Relaxed structures from a DFT study of B on Ga's site in ZnInGaO4 (R3m); ordered model, B relaxed off the site

They can include metastable forms, forms that only their symmetry keeps from distorting, and reference structures, such as a clean host or a free molecule. Many lattices were held, and may come from another functional.

A supercell with the defect (1 B, 8 Ga, 9 In, 36 O and 9 Zn atoms, charge +2), relaxed in r2SCAN:
63
Lattice="-4.9757 -8.6182 0 -9.9514 0 0 3.3171 -3.8303 -8.603" pbc="T T T"
Zn -3.318 -9.505 -8.554
Zn -4.915 -6.739 -8.554
Zn -6.615 -3.82 -8.533
O -8.309 -10.544 -8.079
O 1.655 -4.791 -8.059
O -4.954 -10.48 -8.037
O -1.706 -10.478 -7.986
O -6.576 -7.67 -8.038
O 0.027 -7.614 -7.99
O -4.951 -4.857 -7.986
O -1.604 -4.79 -7.99
O -2.963 -7.457 -7.934
O -2.491 -7.187 -6.519
Ga -11.665 -10.466 -6.06
Ga -8.31 -10.546 -6.097
O -9.948 -9.604 -6.085
O -6.673 -9.601 -6.085
O -3.498 -9.28 -6.057
Ga -9.809 -7.737 -6.105
O -4.807 -7.012 -6.058
O -8.208 -6.71 -6.086
Ga -4.943 -4.872 -6.06
Ga -8.269 -4.777 -6.081
Ga -1.651 -4.631 -6.105
O -6.611 -3.82 -6.109
O -3.337 -3.817 -6.085
O 0.039 -3.758 -6.085
Ga -4.991 -10.461 -6.048
Ga -6.576 -7.715 -6.048
B -3.573 -7.811 -5.664
O -3.322 -7.666 -4.232
O -10.055 -7.595 -4.244
O -4.991 -4.876 -4.155
O -1.652 -4.914 -4.244
O -6.716 -1.888 -4.155
O -6.634 -7.667 -4.075
O -8.298 -4.793 -4.125
O -3.318 -1.918 -4.132
O -0.004 -1.916 -4.075
In -9.97 -9.562 -3.144
In -3.312 -3.857 -3.144
In -6.641 -3.837 -3.091
In -13.292 -9.602 -2.982
In -6.651 -9.588 -3.01
In -11.63 -6.717 -3.016
In -8.296 -6.688 -3.047
In -5.008 -6.714 -2.981
In -9.938 -3.844 -3.048
O -4.965 -2.869 -2.091
O -11.609 -8.63 -2
O -8.353 -8.606 -2.008
O -9.969 -5.758 -2.008
O -3.325 -5.741 -2
O -1.676 -2.934 -2.008
O -4.955 -8.608 -1.931
O -6.641 -5.69 -1.925
O -8.247 -2.909 -1.925
Zn -4.727 -2.731 -0.207
Zn -8.24 -8.543 -0.023
Zn -9.955 -5.749 -0.025
Zn -3.332 -5.74 -0.013
Zn -11.517 -2.865 -0.023
Zn -6.636 -0.017 -0.013

A supercell with the defect (1 B, 24 Ga, 25 In, 100 O and 25 Zn atoms, charge +2), relaxed in r2SCAN:
175
Lattice="-8.2929 -4.7879 8.603 0 9.5758 8.603 -8.2929 4.7879 -8.603" pbc="T T T"
Ga -9.96 3.826 -6.072
Ga -6.645 3.829 -6.076
O -8.303 4.782 -6.065
Ga -8.3 6.694 -6.076
O -9.964 3.823 -4.104
O -6.648 3.811 -4.111
O -8.316 6.701 -4.111
In -13.278 1.91 -3.062
In -8.3 4.783 -3.072
In -4.97 4.776 -3.092
In -6.642 7.672 -3.092
In -9.961 1.915 -3.027
In -6.643 1.919 -3.018
In -3.314 1.915 -3.031
In -11.615 4.78 -3.026
In -9.953 7.651 -3.018
In -8.292 10.536 -3.031
O -11.624 2.864 -1.978
O -4.989 2.885 -1.953
O -6.62 5.754 -2.034
O -8.289 8.601 -1.953
O -8.3 2.907 -1.924
O -9.925 5.722 -1.924
Zn -6.395 5.884 -0.161
Zn -9.956 0.023 -0.015
Zn -6.648 0.018 0.002
Zn -11.64 2.856 -0.006
Zn -8.314 2.915 0.042
Zn -4.98 2.863 0.007
Zn -13.25 5.73 -0.015
Zn -9.925 5.706 0.042
Zn -11.601 8.598 0.003
Zn -8.304 8.62 0.007
O -13.29 1.903 0.557
O -9.943 1.947 0.567
O -3.325 1.916 0.556
O -6.691 1.978 0.615
O -11.577 4.779 0.567
O -4.96 4.831 0.645
O -9.925 7.58 0.615
O -6.589 7.652 0.644
O -8.296 10.526 0.556
O -7.972 4.974 0.657
O -7.5 5.247 2.071
Ga -11.601 -0.933 2.527
Ga -8.296 -0.935 2.525
Ga -4.997 -0.944 2.526
O -13.28 -0.012 2.542
O -9.949 0.041 2.512
O -3.32 -0.015 2.515
O -6.654 0.055 2.506
Ga -13.304 1.894 2.525
Ga -3.292 1.876 2.533
Ga -9.997 1.955 2.549
Ga -6.697 1.998 2.546
O -11.662 2.843 2.516
O -4.952 2.822 2.521
O -14.943 2.869 2.542
O -1.661 2.864 2.516
O -8.495 3.155 2.544
Ga -11.599 4.729 2.549
Ga -4.819 4.686 2.519
Ga -14.902 4.783 2.527
Ga -1.601 4.776 2.539
O -9.809 5.43 2.545
O -13.232 5.728 2.512
O -3.251 5.746 2.529
Ga -13.25 7.647 2.525
Ga -9.911 7.565 2.546
Ga -3.292 7.676 2.533
Ga -6.644 7.846 2.518
O -11.572 8.574 2.506
O -8.325 8.664 2.521
O -4.943 8.675 2.529
Ga -11.61 10.508 2.526
Ga -8.314 10.575 2.533
Ga -4.958 10.589 2.539
O -9.966 11.496 2.515
O -6.643 11.493 2.516
B -8.573 4.627 2.926
O -8.295 4.786 4.348
O -5.072 4.841 4.372
O -6.637 7.55 4.372
O -11.602 -0.961 4.487
O -8.301 -0.952 4.477
O -4.988 -0.949 4.476
O -13.271 1.914 4.487
O -9.963 1.918 4.508
O -3.313 1.911 4.502
O -6.697 1.966 4.454
O -14.926 4.797 4.487
O -11.614 4.776 4.508
O -1.65 4.773 4.498
O -9.939 7.581 4.454
O -13.268 7.651 4.477
O -3.317 7.66 4.475
O -11.609 10.519 4.476
O -8.295 10.539 4.502
O -4.985 10.548 4.498
In -8.293 -2.875 5.546
In -6.644 -0.009 5.542
In -4.99 2.866 5.535
In -3.309 5.755 5.542
In -14.929 8.619 5.546
In -11.623 8.614 5.542
In -8.305 8.609 5.535
In -4.964 8.62 5.541
In -9.953 -0.008 5.568
In -11.629 2.862 5.579
In -8.317 2.854 5.592
In -13.276 5.748 5.568
In -9.98 5.734 5.592
In -6.644 5.739 5.588
In -1.649 8.624 5.557
O -9.952 -1.919 6.623
O -6.638 -1.918 6.608
O -11.626 0.947 6.641
O -8.285 0.948 6.625
O -4.996 0.967 6.604
O -13.286 3.821 6.641
O -9.935 3.84 6.625
O -6.645 3.839 6.59
O -3.354 3.844 6.604
O -14.931 6.705 6.623
O -11.614 6.715 6.625
O -8.29 6.689 6.59
O -4.982 6.7 6.594
O -1.665 6.704 6.617
O -6.641 9.537 6.603
O -13.273 9.573 6.608
O -9.953 9.554 6.604
O -3.32 9.569 6.617
Zn -9.945 -1.929 8.591
Zn -6.645 -1.926 8.576
Zn -8.258 0.947 8.602
Zn -11.53 0.973 8.599
Zn -9.927 3.844 8.617
Zn -6.618 3.828 8.598
Zn -13.215 3.891 8.599
Zn -14.936 6.716 8.591
Zn -11.602 6.739 8.602
Zn -8.287 6.719 8.598
Zn -4.965 6.709 8.595
Zn -1.663 6.706 8.59
Zn -13.283 9.572 8.576
Zn -3.317 9.57 8.59
O -8.278 2.867 9.148
O -4.963 2.857 9.147
O -6.63 5.748 9.133
O -9.949 5.762 9.148
O -8.301 8.637 9.147
O -8.293 -2.882 9.165
O -9.921 -0.014 9.166
O -6.606 -0.017 9.161
O -11.604 2.877 9.169
O -3.313 5.722 9.154
O -13.266 5.779 9.166
O -14.936 8.623 9.165
O -4.994 8.634 9.154
O -1.661 8.617 9.16
O -11.61 8.651 9.161
O -8.261 0.959 11.111
Ga -8.273 2.876 11.13
O -9.932 3.842 11.099
O -6.613 3.83 11.095
Ga -6.627 5.75 11.118
Ga -9.938 5.761 11.13
O -11.593 6.73 11.111
O -8.283 6.721 11.095
O -4.968 6.707 11.097
O -8.293 2.869 13.081
O -9.955 5.747 13.081
O -6.638 5.743 13.07
O -8.291 4.789 15.217
Zn -8.298 4.785 17.186

A supercell with the defect (1 B, 8 Ga, 9 In, 36 O and 9 Zn atoms, charge +2), relaxed in HSE06:
63
Lattice="-4.9688 -8.6062 0 -9.9376 0 0 3.3125 -3.825 -8.6122" pbc="T T T"
Zn -3.315 -9.511 -8.567
Zn -4.926 -6.72 -8.566
Zn -6.609 -3.815 -8.544
O -8.298 -10.527 -8.076
O 1.651 -4.783 -8.051
O -4.955 -10.467 -8.036
O -1.701 -10.464 -7.975
O -6.574 -7.663 -8.036
O 0.019 -7.603 -7.975
O -4.945 -4.846 -7.975
O -1.607 -4.786 -7.975
O -2.982 -7.459 -7.917
O -2.523 -7.196 -6.54
Ga -11.643 -10.454 -6.056
Ga -8.3 -10.529 -6.09
O -9.929 -9.593 -6.079
O -6.669 -9.589 -6.074
Ga -9.777 -7.736 -6.1
O -8.192 -6.7 -6.08
Ga -4.937 -4.855 -6.056
Ga -8.257 -4.768 -6.076
Ga -1.65 -4.599 -6.1
O -6.607 -3.815 -6.1
O -3.334 -3.802 -6.079
O 0.04 -3.746 -6.08
Ga -4.991 -10.443 -6.044
O -3.507 -9.275 -6.04
Ga -6.57 -7.709 -6.043
O -4.817 -7.009 -6.041
B -3.584 -7.807 -5.667
O -3.322 -7.656 -4.237
O -10.04 -7.588 -4.249
O -4.985 -4.863 -4.155
O -1.654 -4.901 -4.249
O -6.703 -1.886 -4.155
O -6.634 -7.66 -4.066
O -8.289 -4.786 -4.12
O -3.319 -1.916 -4.12
O -0.013 -1.916 -4.065
In -9.958 -9.549 -3.138
In -6.635 -3.831 -3.089
In -3.312 -3.849 -3.138
In -13.277 -9.588 -2.995
In -6.646 -9.575 -3.009
In -11.617 -6.707 -3.035
In -8.286 -6.679 -3.049
In -5.004 -6.706 -2.995
In -9.927 -3.837 -3.048
O -4.964 -2.865 -2.086
O -11.598 -8.614 -2.013
O -8.345 -8.593 -2.011
O -9.961 -5.751 -2.025
O -3.321 -5.737 -2.013
O -1.676 -2.931 -2.011
O -4.947 -8.594 -1.941
O -6.63 -5.685 -1.937
O -8.239 -2.9 -1.936
Zn -4.744 -2.738 -0.19
Zn -8.233 -8.535 -0.018
Zn -9.945 -5.741 -0.032
Zn -3.326 -5.732 -0.015
Zn -11.509 -2.861 -0.018
Zn -6.628 -0.012 -0.015

A supercell with the defect (1 B, 8 Ga, 9 In, 36 O and 9 Zn atoms, charge +2), relaxed in PBEsol:
63
Lattice="-4.9748 -8.6167 0 -9.9497 0 0 3.3166 -3.8296 -8.5971" pbc="T T T"
Zn -3.321 -9.501 -8.54
Zn -4.915 -6.741 -8.539
Zn -6.62 -3.82 -8.519
O -8.31 -10.54 -8.07
O 1.649 -4.791 -8.05
O -4.958 -10.479 -8.029
O -1.707 -10.476 -7.977
O -6.58 -7.668 -8.029
O 0.021 -7.613 -7.983
O -4.952 -4.855 -7.976
O -1.609 -4.79 -7.984
O -2.963 -7.454 -7.918
O -2.499 -7.19 -6.512
Ga -11.666 -10.464 -6.052
Ga -8.311 -10.543 -6.086
O -9.948 -9.602 -6.074
O -6.675 -9.6 -6.075
O -3.506 -9.279 -6.051
Ga -9.817 -7.734 -6.097
O -4.813 -7.017 -6.052
O -8.213 -6.711 -6.077
Ga -4.945 -4.87 -6.052
Ga -8.272 -4.777 -6.071
Ga -1.656 -4.635 -6.097
O -6.616 -3.821 -6.104
O -3.339 -3.815 -6.074
O 0.033 -3.759 -6.077
Ga -4.996 -10.46 -6.037
Ga -6.581 -7.715 -6.036
B -3.582 -7.813 -5.656
O -3.328 -7.667 -4.221
O -10.057 -7.593 -4.234
O -1.655 -4.914 -4.234
O -6.638 -7.666 -4.061
O -4.995 -4.876 -4.148
O -8.301 -4.793 -4.114
O -6.719 -1.889 -4.147
O -3.319 -1.916 -4.12
O -0.008 -1.917 -4.061
In -9.972 -9.558 -3.139
In -3.314 -3.857 -3.139
In -6.645 -3.837 -3.082
In -13.294 -9.601 -2.971
In -6.654 -9.586 -2.997
In -11.634 -6.717 -3.008
In -8.299 -6.688 -3.037
In -5.011 -6.713 -2.971
In -9.941 -3.844 -3.037
O -4.967 -2.867 -2.089
O -11.61 -8.629 -1.992
O -8.356 -8.605 -1.998
O -9.972 -5.758 -2
O -3.328 -5.739 -1.992
O -1.68 -2.935 -1.998
O -4.958 -8.607 -1.919
O -6.642 -5.688 -1.916
O -8.247 -2.91 -1.915
Zn -4.732 -2.731 -0.208
Zn -8.243 -8.542 -0.016
Zn -9.956 -5.747 -0.019
Zn -3.334 -5.739 -0.007
Zn -11.521 -2.865 -0.016
Zn -6.638 -0.015 -0.007
